Ga6AlSb3As4 (Imm2)

Ga6AlSb3As4 was derived from Ga6AlP3As4 (Imm2; itself made from GaAs by substitution) by replacing P by Sb.

Method
We optimised the atoms and lattice with plane-wave r2SCAN in VASP, keeping the symmetry. We then ran the hybrid HSE06 (VASP) on the result. For comparison we relaxed it with PBEsol (VASP).

Computing times, on virtual CPUs of a shared Intel Xeon server
Method | k-points | One run
r2SCAN (VASP) | 6×6×6 | 3.4 min on 12 CPUs
PBEsol (VASP) | 6×6×6 | 2 min on 12 CPUs
PBEsol0 (VASP) | 3×3×3 | 9.4 min on 16 CPUs
HSE06 (VASP) | 3×3×3 | 12 min on 16 CPUs
One run is the wall time to compute the 14-atom cell from scratch, at fixed geometry with those k-points, plus any analysis of its bands, orbitals and charges, which differs between methods.

Spin-orbit coupling is left out of the properties listed below, though the crystal holds Sb.

Structure
data_Ga6AlSb3As4
_symmetry_space_group_name_H-M 'Imm2'
_symmetry_Int_Tables_number 44
_cell_length_a 4.16
_cell_length_b 4.161
_cell_length_c 40.959
_cell_angle_alpha 90
_cell_angle_beta 90
_cell_angle_gamma 90
loop_
_atom_site_label
_atom_site_fract_x
_atom_site_fract_y
_atom_site_fract_z
Al1 0 0 0.573
Sb1 0 0.5 0.2455
Sb2 0.5 0 0.3228
Sb3 0.5 0 0.4674
Ga1 0 0 0.006
Ga2 0 0 0.1397
Ga3 0 0 0.7068
Ga4 0 0 0.2841
Ga5 0 0 0.8615
Ga6 0 0 0.4288
As1 0 0.5 0.1061
As2 0.5 0 0.1733
As3 0 0.5 0.3951
As4 0.5 0 0.0398

Properties
Band gap (eV): r2SCAN gives 0.46, HSE06 gives 0.88, PBEsol gives 0.06
Formation energy (eV/atom): r2SCAN gives −0.351, PBEsol gives −0.218
Volume per atom (Å³): r2SCAN gives 25.32, PBEsol gives 25.17
Harmonic-mean electron mass (m_e): r2SCAN gives 0.041

In r2SCAN the gap is direct; the valence edge is mainly Sb p and As p; the conduction edge is mainly Ga s and As s. The hybrid PBEsol0 in the program VASP disagrees on the band gap, giving 1.37 eV. VdW-DF2 in the program VASP disagrees on the volume per atom, giving 28.73 Å³.

Stability
At 0 K, the machine-learned potential PET-MAD-S 1.6 finds no imaginary vibration in a supercell of 56 atoms.